Relaxed structures: LuVO4

In LuVO4, one V atom in 6 was replaced by Ni, Zn or Pd. All runs used one cell of 36 atoms, in which the atoms and the lattice relaxed.

Ni substituting for V in LuVO4 (I41/amd), 1 in 6, spin-polarized, relaxed in r2SCAN:
{"group": "I-4m2", "cell": {"a": 7.006, "c": 18.679}, "sites": [["Lu", "2a", 0, 0, 0], ["Lu", "2d", 0, 0.5, 0.75], ["Lu", "4e", 0, 0, 0.3321], ["Lu", "4f", 0, 0.5, 0.0831], ["Ni", "2c", 0, 0.5, 0.25], ["O", "8i", 0, 0.1861, 0.1077], ["O", "8i", 0, 0.1865, 0.7748], ["O", "8i", 0, 0.1867, 0.4415], ["O", "8i", 0, 0.3127, 0.6422], ["O", "8i", 0, 0.3129, 0.9745], ["O", "8i", 0, 0.3169, 0.3127], ["V", "2b", 0, 0, 0.5], ["V", "4e", 0, 0, 0.1662], ["V", "4f", 0, 0.5, 0.5837]]}

Ni substituting for V in LuVO4 (I41/amd), 1 in 6, spin-polarized, relaxed in PBEsol (doubtful):
{"group": "I-4m2", "cell": {"a": 6.992, "c": 18.554}, "sites": [["Lu", "2a", 0, 0, 0], ["Lu", "2d", 0, 0.5, 0.75], ["Lu", "4e", 0, 0, 0.3311], ["Lu", "4f", 0, 0.5, 0.0825], ["Ni", "2c", 0, 0.5, 0.25], ["O", "8i", 0, 0.1863, 0.1069], ["O", "8i", 0, 0.1864, 0.4407], ["O", "8i", 0, 0.1867, 0.7746], ["O", "8i", 0, 0.312, 0.6428], ["O", "8i", 0, 0.3124, 0.9745], ["O", "8i", 0, 0.322, 0.314], ["V", "2b", 0, 0, 0.5], ["V", "4e", 0, 0, 0.1658], ["V", "4f", 0, 0.5, 0.5841]]}

Ni substituting for V in LuVO4 (I41/amd), 1 in 6, spin-polarized, relaxed in r2SCAN+rVV10:
{"group": "I-4m2", "cell": {"a": 6.98, "c": 18.644}, "sites": [["Lu", "2a", 0, 0, 0], ["Lu", "2c", 0, 0.5, 0.25], ["Lu", "4e", 0, 0, 0.3331], ["Lu", "4f", 0, 0.5, 0.5821], ["Ni", "2b", 0, 0, 0.5], ["O", "8i", 0, 0.1835, 0.5627], ["O", "8i", 0, 0.1876, 0.2245], ["O", "8i", 0, 0.1878, 0.8923], ["O", "8i", 0, 0.3129, 0.6914], ["O", "8i", 0, 0.313, 0.0248], ["O", "8i", 0, 0.3134, 0.3576], ["V", "2d", 0, 0.5, 0.75], ["V", "4e", 0, 0, 0.1663], ["V", "4f", 0, 0.5, 0.0838]]}

Zn substituting for V in LuVO4 (I41/amd), 1 in 6, spin-polarized, relaxed in r2SCAN:
{"group": "I-4m2", "cell": {"a": 7.018, "c": 18.861}, "sites": [["Lu", "2a", 0, 0, 0], ["Lu", "2d", 0, 0.5, 0.75], ["Lu", "4e", 0, 0, 0.3352], ["Lu", "4f", 0, 0.5, 0.0821], ["O", "8i", 0, 0.1864, 0.7743], ["O", "8i", 0, 0.1867, 0.1091], ["O", "8i", 0, 0.1875, 0.4431], ["O", "8i", 0, 0.3095, 0.3177], ["O", "8i", 0, 0.3123, 0.9741], ["O", "8i", 0, 0.3138, 0.6418], ["V", "2b", 0, 0, 0.5], ["V", "4e", 0, 0, 0.1674], ["V", "4f", 0, 0.5, 0.5835], ["Zn", "2c", 0, 0.5, 0.25]]}

Zn substituting for V in LuVO4 (I41/amd), 1 in 6, spin-polarized, relaxed in PBEsol:
{"group": "I-4m2", "cell": {"a": 7.006, "c": 18.703}, "sites": [["Lu", "2a", 0, 0, 0], ["Lu", "2c", 0, 0.5, 0.25], ["Lu", "4e", 0, 0, 0.3324], ["Lu", "4f", 0, 0.5, 0.5834], ["O", "8i", 0, 0.187, 0.8925], ["O", "8i", 0, 0.1882, 0.2241], ["O", "8i", 0, 0.1896, 0.5684], ["O", "8i", 0, 0.3119, 0.6926], ["O", "8i", 0, 0.3132, 0.0245], ["O", "8i", 0, 0.3135, 0.358], ["V", "2d", 0, 0.5, 0.75], ["V", "4e", 0, 0, 0.1661], ["V", "4f", 0, 0.5, 0.0833], ["Zn", "2b", 0, 0, 0.5]]}

Zn substituting for V in LuVO4 (I41/amd), 1 in 6, spin-polarized, relaxed in r2SCAN+rVV10:
{"group": "I-4m2", "cell": {"a": 6.991, "c": 18.817}, "sites": [["Lu", "2a", 0, 0, 0], ["Lu", "2d", 0, 0.5, 0.75], ["Lu", "4e", 0, 0, 0.3349], ["Lu", "4f", 0, 0.5, 0.0821], ["O", "8i", 0, 0.1868, 0.7743], ["O", "8i", 0, 0.1871, 0.1089], ["O", "8i", 0, 0.188, 0.443], ["O", "8i", 0, 0.3097, 0.3176], ["O", "8i", 0, 0.3118, 0.9742], ["O", "8i", 0, 0.3133, 0.642], ["V", "2b", 0, 0, 0.5], ["V", "4e", 0, 0, 0.1673], ["V", "4f", 0, 0.5, 0.5836], ["Zn", "2c", 0, 0.5, 0.25]]}

Pd substituting for V in LuVO4 (I41/amd), 1 in 6, spin-polarized, relaxed in r2SCAN:
{"group": "I-4m2", "cell": {"a": 7.021, "c": 18.853}, "sites": [["Lu", "2a", 0, 0, 0], ["Lu", "2d", 0, 0.5, 0.75], ["Lu", "4e", 0, 0, 0.3328], ["Lu", "4f", 0, 0.5, 0.0794], ["O", "8i", 0, 0.1849, 0.107], ["O", "8i", 0, 0.1854, 0.775], ["O", "8i", 0, 0.1861, 0.4422], ["O", "8i", 0, 0.3131, 0.9734], ["O", "8i", 0, 0.3133, 0.6426], ["O", "8i", 0, 0.3162, 0.3209], ["Pd", "2c", 0, 0.5, 0.25], ["V", "2b", 0, 0, 0.5], ["V", "4e", 0, 0, 0.1655], ["V", "4f", 0, 0.5, 0.5847]]}

Pd substituting for V in LuVO4 (I41/amd), 1 in 6, spin-polarized, relaxed in PBEsol:
{"group": "I-4m2", "cell": {"a": 7.009, "c": 18.74}, "sites": [["Lu", "2a", 0, 0, 0], ["Lu", "2d", 0, 0.5, 0.75], ["Lu", "4e", 0, 0, 0.3325], ["Lu", "4f", 0, 0.5, 0.0791], ["O", "8i", 0, 0.1854, 0.1066], ["O", "8i", 0, 0.1859, 0.7749], ["O", "8i", 0, 0.1864, 0.4419], ["O", "8i", 0, 0.3126, 0.9734], ["O", "8i", 0, 0.3127, 0.643], ["O", "8i", 0, 0.3164, 0.3214], ["Pd", "2c", 0, 0.5, 0.25], ["V", "2b", 0, 0, 0.5], ["V", "4e", 0, 0, 0.1653], ["V", "4f", 0, 0.5, 0.5848]]}

Pd substituting for V in LuVO4 (I41/amd), 1 in 6, spin-polarized, relaxed in r2SCAN+rVV10:
{"group": "I-4m2", "cell": {"a": 6.993, "c": 18.82}, "sites": [["Lu", "2a", 0, 0, 0], ["Lu", "2d", 0, 0.5, 0.75], ["Lu", "4e", 0, 0, 0.3327], ["Lu", "4f", 0, 0.5, 0.0793], ["O", "8i", 0, 0.1855, 0.1069], ["O", "8i", 0, 0.1859, 0.775], ["O", "8i", 0, 0.1866, 0.4422], ["O", "8i", 0, 0.3126, 0.9734], ["O", "8i", 0, 0.3128, 0.6427], ["O", "8i", 0, 0.3158, 0.3209], ["Pd", "2c", 0, 0.5, 0.25], ["V", "2b", 0, 0, 0.5], ["V", "4e", 0, 0, 0.1654], ["V", "4f", 0, 0.5, 0.5847]]}
